Computed properties of ScAlO3 (C2/m)

ScAlO3 was derived from InAlO3 (C2/m; itself made from Al2O3 by substitution) by replacing In by Sc.

We optimised the atoms and lattice with plane-wave PBEsol in VASP, keeping the symmetry. We then ran mBJ (VASP) on the result. For comparison we relaxed it with the machine-learned potential MACE-MPA-0+D3(BJ).

Computing times, on virtual CPUs of a shared server
Method | k-points | One run
PBEsol (VASP) | 8×5×8 | 3 min on 2 CPUs
mBJ (VASP) | 8×5×8 | 6.3 min on 2 CPUs
MACE-MPA-0+D3(BJ) | n/a | under 1 s on 1 CPU
One run is the wall time to compute the 10-atom cell from scratch, at fixed geometry with those k-points, plus any analysis of its bands, orbitals and charges, which differs between methods.

Property | Method and value
Band gap (eV) | PBEsol gives 4.16, mBJ gives 5.55
Formation energy (eV/atom) | PBEsol gives −3.355, MACE-MPA-0+D3(BJ) gives −3.488
Volume per atom (Å³) | PBEsol gives 11.22, MACE-MPA-0+D3(BJ) gives 11.34
Bulk modulus (GPa) | MACE-MPA-0+D3(BJ) gives 164
Harmonic-mean electron mass (m_e) | PBEsol gives 1.305

In PBEsol the gap is indirect; the valence edge is mainly O p; the conduction edge is mainly Sc d.

At 0 K, MACE-MPA-0+D3(BJ) finds no imaginary vibration in a supercell of 20 atoms.

The crystal is monoclinic (C2/m). Its primitive cell in JSON:
{"lattice_angstrom": [[0.0, 3.1161, 0.0], [-1.3239, 0.0, 5.6873], [6.2959, -1.5581, 0.1441]], "species": ["O", "O", "O", "O", "O", "O", "Al", "Al", "Sc", "Sc"], "fractional": [[0.8459, 0.9128, 0.6918], [0.1541, 0.0872, 0.3082], [0.5162, 0.7466, 0.0325], [0.4838, 0.2534, 0.9675], [0.171, 0.574, 0.3421], [0.829, 0.426, 0.6579], [0.9115, 0.2103, 0.823], [0.0885, 0.7897, 0.177], [0.6542, 0.3105, 0.3084], [0.3458, 0.6895, 0.6916]]}